Relaxed structures: Pb3Sn3Se2Te4

In Pb3Sn3Se2Te4, one Pb atom in 9 (site 1 of 3) was replaced by In or Bi. All runs used one cell of 36 atoms, in which the atoms and the lattice relaxed.

Pb3Sn3Se2Te4 (Cm), relaxed in r2SCAN:
{"group": "Cm", "cell": {"a": 15.167, "b": 4.472, "c": 12.968, "beta": 117.55}, "sites": [["Pb", "2a", 0.1621, 0.5, 0.5852], ["Pb", "2a", 0.1732, 0.5, 0.1065], ["Pb", "2a", 0.3136, 0, 0.4117], ["Se", "2a", 0.1586, 0.5, 0.3233], ["Se", "2a", 0.3473, 0, 0.158], ["Sn", "2a", 0.0011, 0, 0.7584], ["Sn", "2a", 0.3333, 0, 0.9386], ["Sn", "2a", 0.4942, 0.5, 0.2508], ["Te", "2a", 0.0093, 0, 0.9927], ["Te", "2a", 0.1739, 0.5, 0.8322], ["Te", "2a", 0.3404, 0, 0.661], ["Te", "2a", 0.493, 0.5, 0.4815]]}

Pb3Sn3Se2Te4 (Cm), relaxed in PBEsol:
{"group": "Cm", "cell": {"a": 14.773, "b": 4.408, "c": 12.652, "beta": 116.5}, "sites": [["Pb", "2a", 0.1638, 0.5, 0.5814], ["Pb", "2a", 0.1786, 0.5, 0.1048], ["Pb", "2a", 0.3144, 0, 0.4097], ["Se", "2a", 0.1533, 0.5, 0.3226], ["Se", "2a", 0.3444, 0, 0.1605], ["Sn", "2a", 0.0039, 0, 0.7552], ["Sn", "2a", 0.3372, 0, 0.9357], ["Sn", "2a", 0.4967, 0.5, 0.2509], ["Te", "2a", 0.0071, 0, 0.995], ["Te", "2a", 0.1718, 0.5, 0.832], ["Te", "2a", 0.3389, 0, 0.6653], ["Te", "2a", 0.4898, 0.5, 0.487]]}

Pb3Sn3Se2Te4 (Cm), relaxed in r2SCAN+rVV10:
{"group": "Cm", "cell": {"a": 14.96, "b": 4.446, "c": 12.797, "beta": 117.01}, "sites": [["Pb", "2a", 0.1629, 0.5, 0.5832], ["Pb", "2a", 0.1756, 0.5, 0.1059], ["Pb", "2a", 0.3141, 0, 0.4104], ["Se", "2a", 0.1558, 0.5, 0.3237], ["Se", "2a", 0.3459, 0, 0.1588], ["Sn", "2a", 0.0025, 0, 0.7568], ["Sn", "2a", 0.3352, 0, 0.9374], ["Sn", "2a", 0.4956, 0.5, 0.2509], ["Te", "2a", 0.0086, 0, 0.9937], ["Te", "2a", 0.1731, 0.5, 0.8326], ["Te", "2a", 0.3395, 0, 0.6626], ["Te", "2a", 0.4912, 0.5, 0.4838]]}

In substituting for Pb (site 1 of 3) in Pb3Sn3Se2Te4 (Cm), 1 in 9, relaxed in r2SCAN:
36
Lattice="7.5195 -6.6983 -0.1042 7.5195 6.6983 -0.1042 -5.6292 0 11.476" pbc="T T T"
Te 14.902 -0.001 -0.176
Te 7.375 -2.233 -0.051
Te 7.382 2.234 -0.072
Sn 9.628 0.04 0.598
Sn 9.661 4.466 0.587
Sn 2.108 2.193 0.702
Te 11.499 -2.233 1.733
Te 11.506 2.234 1.734
Te 3.986 -0.002 1.838
Sn 13.619 -0.02 2.588
Sn 6.128 -2.233 2.696
Sn 6.099 2.253 2.692
Te 8.025 -4.467 3.715
Te 8.025 0.001 3.715
Te 8.042 4.466 3.706
Pb 2.71 -4.476 4.743
Pb 2.71 0.011 4.743
Pb 2.689 4.466 4.795
Te 4.742 -2.233 5.781
Te 4.751 2.227 5.777
Te -2.769 0.005 5.881
Pb -0.529 -2.233 6.728
Pb 7.007 -0.035 6.66
Pb -0.513 2.268 6.764
Se 1.369 -4.441 7.671
Se 1.369 -0.025 7.671
Se 1.329 4.466 7.652
Sn 3.371 -2.233 8.494
Sn 3.396 2.198 8.515
Sn -4.123 0.035 8.619
Se 5.091 -4.504 9.49
Se 5.091 0.039 9.49
Se 5.087 4.466 9.491
Pb 7.385 2.231 10.129
In 7.327 -2.233 10.168
Pb -0.135 0.002 10.233

In substituting for Pb (site 1 of 3) in Pb3Sn3Se2Te4 (Cm), 1 in 9, relaxed in PBEsol:
36
Lattice="7.3542 -6.6016 -0.0599 7.3542 6.6016 -0.0599 -5.4406 0 11.2793" pbc="T T T"
Sn 9.333 -4.438 0.708
Sn 9.333 0.037 0.708
Sn 9.36 4.401 0.71
Te 11.302 -2.201 1.752
Te 3.956 -0.005 1.824
Te 11.31 2.205 1.764
Sn 5.957 -2.201 2.735
Sn 13.288 -0.023 2.664
Sn 5.933 2.224 2.724
Te 7.936 -4.401 3.641
Te 7.936 0 3.641
Te 7.96 4.401 3.632
Pb 2.614 -4.41 4.766
Pb 2.614 0.009 4.766
Pb 2.625 4.401 4.764
Te 4.759 -2.201 5.639
Te 4.776 2.185 5.643
Te -2.578 0.016 5.703
Pb -0.539 -2.201 6.696
Pb 6.844 -0.029 6.668
Pb -0.51 2.229 6.728
Se 1.45 -4.37 7.564
Se 1.45 -0.031 7.564
Se 1.437 4.401 7.553
Sn 3.307 -2.201 8.413
Sn 3.321 2.173 8.409
Sn -4.033 0.028 8.469
Se 5.103 -4.438 9.33
Se 5.103 0.037 9.33
Se 5.111 4.401 9.332
In 7.118 -2.201 10.06
Pb -0.207 0.002 10.138
Pb 7.147 2.198 10.078
Te 9.187 -0.013 11.14
Te 1.831 -2.201 11.213
Te 1.833 2.213 11.2

In substituting for Pb (site 1 of 3) in Pb3Sn3Se2Te4 (Cm), 1 in 9, relaxed in r2SCAN+rVV10:
36
Lattice="7.4259 -6.6551 -0.0785 7.4259 6.6551 -0.0785 -5.5214 0 11.3672" pbc="T T T"
Te 7.312 -2.218 -0.051
Te 14.738 -0.008 -0.148
Te 7.312 2.226 -0.07
Sn 9.466 -4.476 0.649
Sn 9.466 0.04 0.649
Sn 9.498 4.437 0.639
Te 11.384 -2.218 1.748
Te 3.967 -0.003 1.831
Te 11.393 2.221 1.752
Sn 13.43 -0.022 2.631
Sn 6.031 -2.218 2.715
Sn 6.004 2.24 2.709
Te 7.971 -4.437 3.688
Te 7.971 0.001 3.688
Te 7.991 4.437 3.68
Pb 2.66 -4.447 4.747
Pb 2.66 0.01 4.747
Pb 2.654 4.437 4.778
Te 4.751 -2.218 5.713
Te 4.763 2.21 5.714
Te -2.663 0.009 5.793
Pb -0.528 -2.218 6.698
Pb 6.922 -0.034 6.656
Pb -0.504 2.252 6.734
Se 1.421 -4.41 7.613
Se 1.421 -0.027 7.613
Se 1.389 4.437 7.6
Sn 3.336 -2.218 8.445
Sn -4.07 0.033 8.535
Sn 3.356 2.185 8.457
Se 5.089 -4.478 9.416
Se 5.089 0.041 9.416
Se 5.091 4.437 9.419
In 7.211 -2.218 10.111
Pb 7.262 2.215 10.093
Pb -0.164 0.003 10.171

Bi substituting for Pb (site 1 of 3) in Pb3Sn3Se2Te4 (Cm), 1 in 9, relaxed in r2SCAN:
36
Lattice="7.6603 -6.7214 -0.1473 7.6603 6.7214 -0.1473 -5.8003 0 11.4546" pbc="T T T"
Te 15.098 -0.001 -0.274
Te 7.457 -2.24 -0.114
Te 7.438 2.242 -0.127
Sn 9.874 0.008 0.547
Sn 2.245 -2.24 0.696
Sn 2.214 2.232 0.694
Te 11.656 -2.24 1.58
Te 11.665 2.249 1.624
Te 4.005 -0.008 1.772
Sn 6.257 -2.24 2.657
Sn 6.269 2.226 2.703
Sn -1.391 0.015 2.851
Te 8.116 -4.483 3.646
Te 8.116 0.002 3.646
Te 8.122 4.481 3.625
Pb 2.781 -4.469 4.718
Pb 2.781 -0.012 4.718
Pb 2.81 4.481 4.709
Te 4.752 -2.24 5.731
Te 4.743 2.236 5.726
Te -2.917 0.004 5.873
Pb 7.107 0.02 6.592
Pb -0.514 -2.24 6.716
Pb -0.554 2.22 6.739
Se 1.278 -4.469 7.588
Se 1.278 -0.011 7.588
Se 1.228 4.481 7.696
Sn 3.439 -2.24 8.466
Sn 3.447 2.224 8.472
Sn -4.214 0.017 8.619
Se 5.111 -4.461 9.413
Se 5.111 -0.02 9.413
Se 5.091 4.481 9.39
Pb 7.471 2.269 10.023
Pb -0.189 -0.028 10.171
Bi -0.096 4.481 10.252

Bi substituting for Pb (site 1 of 3) in Pb3Sn3Se2Te4 (Cm), 1 in 9, relaxed in PBEsol:
36
Lattice="7.3667 -6.6258 -0.0607 7.3667 6.6258 -0.0607 -5.4509 0 11.3252" pbc="T T T"
Sn 9.383 -4.41 0.72
Sn 9.383 -0.007 0.72
Sn 9.407 4.417 0.71
Te 11.283 -2.209 1.721
Te 11.298 2.205 1.75
Te 3.931 0.004 1.81
Sn 5.962 -2.209 2.734
Sn 5.988 -6.603 2.773
Sn 5.988 2.186 2.773
Te 7.941 -4.41 3.643
Te 7.941 -0.007 3.643
Te 7.936 4.417 3.644
Pb 2.639 -4.41 4.771
Pb 2.639 -0.007 4.771
Pb 2.649 4.417 4.823
Te 4.754 -2.209 5.658
Te -2.612 0.001 5.729
Te 4.755 2.207 5.668
Pb -0.507 -2.209 6.725
Pb 6.84 0.001 6.671
Pb -0.527 2.208 6.732
Se 1.436 -4.422 7.579
Se 1.436 0.004 7.579
Se 1.424 4.417 7.671
Sn 3.315 -2.209 8.437
Sn 3.326 2.187 8.447
Sn -4.041 0.022 8.508
Se 5.159 -4.352 9.386
Se 5.159 -0.065 9.386
Se 5.099 4.417 9.355
Pb 7.16 2.228 10.094
Bi 7.207 -2.209 10.164
Pb -0.207 -0.019 10.154
Te 1.807 -2.209 11.243
Te 9.144 -0.024 11.172
Te 1.778 2.232 11.232

Bi substituting for Pb (site 1 of 3) in Pb3Sn3Se2Te4 (Cm), 1 in 9, relaxed in r2SCAN+rVV10:
36
Lattice="7.5319 -6.6864 -0.1278 7.5319 6.6864 -0.1278 -5.6756 0 11.3625" pbc="T T T"
Te 7.349 -2.229 -0.113
Sn 9.67 0.002 0.587
Sn 2.168 -2.229 0.703
Sn 2.138 2.227 0.715
Te 11.48 -2.229 1.6
Te 11.49 2.235 1.636
Te 3.958 -0.006 1.764
Sn 6.131 -2.229 2.664
Sn 6.144 2.211 2.708
Sn -1.388 0.018 2.836
Te 8.017 -4.458 3.624
Te 8.017 0 3.624
Te 8.022 4.458 3.604
Pb 2.723 -4.447 4.706
Pb 2.723 -0.011 4.706
Pb 2.742 4.458 4.732
Te 4.733 -2.229 5.679
Te 4.724 2.224 5.679
Te -2.808 0.005 5.807
Pb 6.99 0.01 6.583
Pb -0.509 -2.229 6.684
Pb -0.542 2.219 6.711
Se 1.323 -4.45 7.539
Se 1.323 -0.008 7.539
Se 1.294 4.458 7.632
Sn 3.377 -2.229 8.414
Sn 3.376 2.208 8.419
Sn -4.156 0.021 8.547
Se 5.052 4.458 9.325
Se 5.082 -4.424 9.355
Se 5.082 -0.034 9.355
Pb 7.324 2.255 9.977
Bi 7.403 -2.229 10.066
Pb -0.208 -0.026 10.105
Te 9.186 -0.005 11.109
Te 1.655 2.234 11.237
